Relaxed structures: BaLa2ZnS5

In BaLa2ZnS5, one Zn atom in 4 was replaced by Cd or In. All runs used one cell of 36 atoms, in which the atoms and the lattice relaxed.

BaLa2ZnS5 (I4/mcm), relaxed in r2SCAN+SOC:
{"group": "I4/mcm", "cell": {"a": 8.008, "c": 13.676}, "sites": [["Ba", "4a", 0, 0, 0.25], ["La", "8h", 0.1633, 0.3367, 0.5], ["S", "4c", 0, 0, 0], ["S", "16l", 0.1495, 0.3505, 0.1367], ["Zn", "4b", 0, 0.5, 0.25]]}

Cd substituting for Zn in BaLa2ZnS5 (I4/mcm), 1 in 4, relaxed in r2SCAN:
{"group": "Amm2", "cell": {"a": 11.339, "b": 11.337, "c": 13.84}, "sites": [["Ba", "8f", 0.2522, 0.2491, 0.0001], ["Cd", "2a", 0, 0, 0.4996], ["La", "4c", 0.1646, 0, 0.2484], ["La", "4c", 0.3387, 0, 0.754], ["La", "4d", 0, 0.1617, 0.7476], ["La", "4e", 0.5, 0.164, 0.2502], ["S", "4c", 0.1495, 0, 0.887], ["S", "4c", 0.1568, 0, 0.62], ["S", "4c", 0.3503, 0, 0.3873], ["S", "4c", 0.3512, 0, 0.1134], ["S", "4d", 0, 0.1506, 0.1112], ["S", "4d", 0, 0.1547, 0.3778], ["S", "4e", 0.5, 0.1489, 0.6143], ["S", "4e", 0.5, 0.1502, 0.8885], ["S", "8f", 0.2517, 0.2494, 0.2501], ["Zn", "2a", 0, 0, 0.9994], ["Zn", "2b", 0.5, 0, 0.0006], ["Zn", "2b", 0.5, 0, 0.5006]]}

Cd substituting for Zn in BaLa2ZnS5 (I4/mcm), 1 in 4, relaxed in PBEsol:
{"group": "Amm2", "cell": {"a": 11.155, "b": 11.152, "c": 13.665}, "sites": [["Ba", "8f", 0.252, 0.2492, 0.0001], ["Cd", "2a", 0, 0, 0.4997], ["La", "4c", 0.1627, 0, 0.2486], ["La", "4c", 0.3406, 0, 0.7541], ["La", "4d", 0, 0.1597, 0.7472], ["La", "4e", 0.5, 0.1622, 0.2501], ["S", "4c", 0.1509, 0, 0.8866], ["S", "4c", 0.1589, 0, 0.6196], ["S", "4c", 0.3489, 0, 0.3869], ["S", "4c", 0.3497, 0, 0.1136], ["S", "4d", 0, 0.1519, 0.1117], ["S", "4d", 0, 0.1565, 0.378], ["S", "4e", 0.5, 0.1503, 0.6146], ["S", "4e", 0.5, 0.152, 0.8884], ["S", "8f", 0.2514, 0.2496, 0.2501], ["Zn", "2a", 0, 0, 0.9994], ["Zn", "2b", 0.5, 0, 0.0006], ["Zn", "2b", 0.5, 0, 0.5006]]}

Cd substituting for Zn in BaLa2ZnS5 (I4/mcm), 1 in 4, relaxed in r2SCAN+SOC:
{"group": "Amm2", "cell": {"a": 11.338, "b": 11.335, "c": 13.838}, "sites": [["Ba", "8f", 0.2522, 0.2491, 0.0001], ["Cd", "2a", 0, 0, 0.4996], ["La", "4c", 0.1646, 0, 0.2484], ["La", "4c", 0.3387, 0, 0.754], ["La", "4d", 0, 0.1617, 0.7476], ["La", "4e", 0.5, 0.164, 0.2502], ["S", "4c", 0.1495, 0, 0.887], ["S", "4c", 0.1567, 0, 0.62], ["S", "4c", 0.3504, 0, 0.3872], ["S", "4c", 0.3512, 0, 0.1134], ["S", "4d", 0, 0.1506, 0.1112], ["S", "4d", 0, 0.1546, 0.3778], ["S", "4e", 0.5, 0.1489, 0.6143], ["S", "4e", 0.5, 0.1501, 0.8885], ["S", "8f", 0.2517, 0.2494, 0.2501], ["Zn", "2a", 0, 0, 0.9994], ["Zn", "2b", 0.5, 0, 0.0006], ["Zn", "2b", 0.5, 0, 0.5006]]}

Cd substituting for Zn in BaLa2ZnS5 (I4/mcm), 1 in 4, relaxed in HSE06:
{"group": "Amm2", "cell": {"a": 11.313, "b": 11.31, "c": 13.846}, "sites": [["Ba", "8f", 0.2523, 0.2488, 0.0002], ["Cd", "2a", 0, 0, 0.4996], ["La", "4c", 0.1643, 0, 0.2485], ["La", "4c", 0.3387, 0, 0.7536], ["La", "4d", 0, 0.1617, 0.7477], ["La", "4e", 0.5, 0.1638, 0.2502], ["S", "4c", 0.1493, 0, 0.8859], ["S", "4c", 0.1558, 0, 0.6209], ["S", "4c", 0.3506, 0, 0.3861], ["S", "4c", 0.3515, 0, 0.1145], ["S", "4d", 0, 0.1504, 0.1124], ["S", "4d", 0, 0.1538, 0.3769], ["S", "4e", 0.5, 0.1487, 0.6154], ["S", "4e", 0.5, 0.1499, 0.8873], ["S", "8f", 0.2516, 0.2494, 0.2501], ["Zn", "2a", 0, 0, 0.9994], ["Zn", "2b", 0.5, 0, 0.0006], ["Zn", "2b", 0.5, 0, 0.5006]]}

In substituting for Zn in BaLa2ZnS5 (I4/mcm), 1 in 4, relaxed in r2SCAN:
{"group": "Amm2", "cell": {"a": 11.332, "b": 11.354, "c": 13.826}, "sites": [["Ba", "8f", 0.2558, 0.2457, 0], ["In", "2a", 0, 0, 0.5003], ["La", "4c", 0.1643, 0, 0.2458], ["La", "4c", 0.3424, 0, 0.7535], ["La", "4d", 0, 0.1599, 0.7499], ["La", "4e", 0.5, 0.1624, 0.2506], ["S", "4c", 0.1492, 0, 0.8858], ["S", "4c", 0.1548, 0, 0.6192], ["S", "4c", 0.3496, 0, 0.387], ["S", "4c", 0.3518, 0, 0.1128], ["S", "4d", 0, 0.1504, 0.1124], ["S", "4d", 0, 0.1534, 0.3812], ["S", "4e", 0.5, 0.1492, 0.6142], ["S", "4e", 0.5, 0.1499, 0.8878], ["S", "8f", 0.2508, 0.2498, 0.25], ["Zn", "2a", 0, 0, 0.9997], ["Zn", "2b", 0.5, 0, 0.5003], ["Zn", "2b", 0.5, 0, 0.9997]]}

In substituting for Zn in BaLa2ZnS5 (I4/mcm), 1 in 4, relaxed in PBEsol:
{"group": "Amm2", "cell": {"a": 11.147, "b": 11.17, "c": 13.664}, "sites": [["Ba", "8f", 0.2556, 0.2458, 0], ["In", "2a", 0, 0, 0.5003], ["La", "4c", 0.1627, 0, 0.246], ["La", "4c", 0.3436, 0, 0.754], ["La", "4d", 0, 0.1586, 0.7493], ["La", "4e", 0.5, 0.1609, 0.2505], ["S", "4c", 0.1504, 0, 0.8854], ["S", "4c", 0.1568, 0, 0.6198], ["S", "4c", 0.3482, 0, 0.3866], ["S", "4c", 0.3505, 0, 0.1132], ["S", "4d", 0, 0.1519, 0.1126], ["S", "4d", 0, 0.1551, 0.3802], ["S", "4e", 0.5, 0.1504, 0.6147], ["S", "4e", 0.5, 0.1515, 0.8876], ["S", "8f", 0.2507, 0.25, 0.75], ["Zn", "2a", 0, 0, 0.9998], ["Zn", "2b", 0.5, 0, 0.5002], ["Zn", "2b", 0.5, 0, 0.9996]]}

In substituting for Zn in BaLa2ZnS5 (I4/mcm), 1 in 4, relaxed in r2SCAN+SOC:
{"group": "Amm2", "cell": {"a": 11.331, "b": 11.353, "c": 13.823}, "sites": [["Ba", "8f", 0.2558, 0.2457, 0], ["In", "2a", 0, 0, 0.5003], ["La", "4c", 0.1642, 0, 0.2458], ["La", "4c", 0.3424, 0, 0.7535], ["La", "4d", 0, 0.1598, 0.7499], ["La", "4e", 0.5, 0.1623, 0.2506], ["S", "4c", 0.1492, 0, 0.8857], ["S", "4c", 0.1547, 0, 0.6192], ["S", "4c", 0.3496, 0, 0.387], ["S", "4c", 0.3518, 0, 0.1129], ["S", "4d", 0, 0.1504, 0.1123], ["S", "4d", 0, 0.1532, 0.381], ["S", "4e", 0.5, 0.1491, 0.6143], ["S", "4e", 0.5, 0.1499, 0.8878], ["S", "8f", 0.2508, 0.2498, 0.25], ["Zn", "2a", 0, 0, 0.9997], ["Zn", "2b", 0.5, 0, 0.5003], ["Zn", "2b", 0.5, 0, 0.9997]]}

In substituting for Zn in BaLa2ZnS5 (I4/mcm), 1 in 4, relaxed in HSE06:
{"group": "Amm2", "cell": {"a": 11.311, "b": 11.327, "c": 13.816}, "sites": [["Ba", "8f", 0.2561, 0.2452, 0], ["In", "2a", 0, 0, 0.5004], ["La", "4c", 0.164, 0, 0.2459], ["La", "4c", 0.3424, 0, 0.753], ["La", "4d", 0, 0.1596, 0.7502], ["La", "4e", 0.5, 0.1622, 0.2507], ["S", "4c", 0.1489, 0, 0.8843], ["S", "4c", 0.1536, 0, 0.6203], ["S", "4c", 0.3499, 0, 0.3858], ["S", "4c", 0.3521, 0, 0.1139], ["S", "4d", 0, 0.15, 0.1139], ["S", "4d", 0, 0.1522, 0.3801], ["S", "4e", 0.5, 0.149, 0.6154], ["S", "4e", 0.5, 0.1497, 0.8865], ["S", "8f", 0.2509, 0.2497, 0.25], ["Zn", "2a", 0, 0, 0.9997], ["Zn", "2b", 0.5, 0, 0.5002], ["Zn", "2b", 0.5, 0, 0.9996]]}
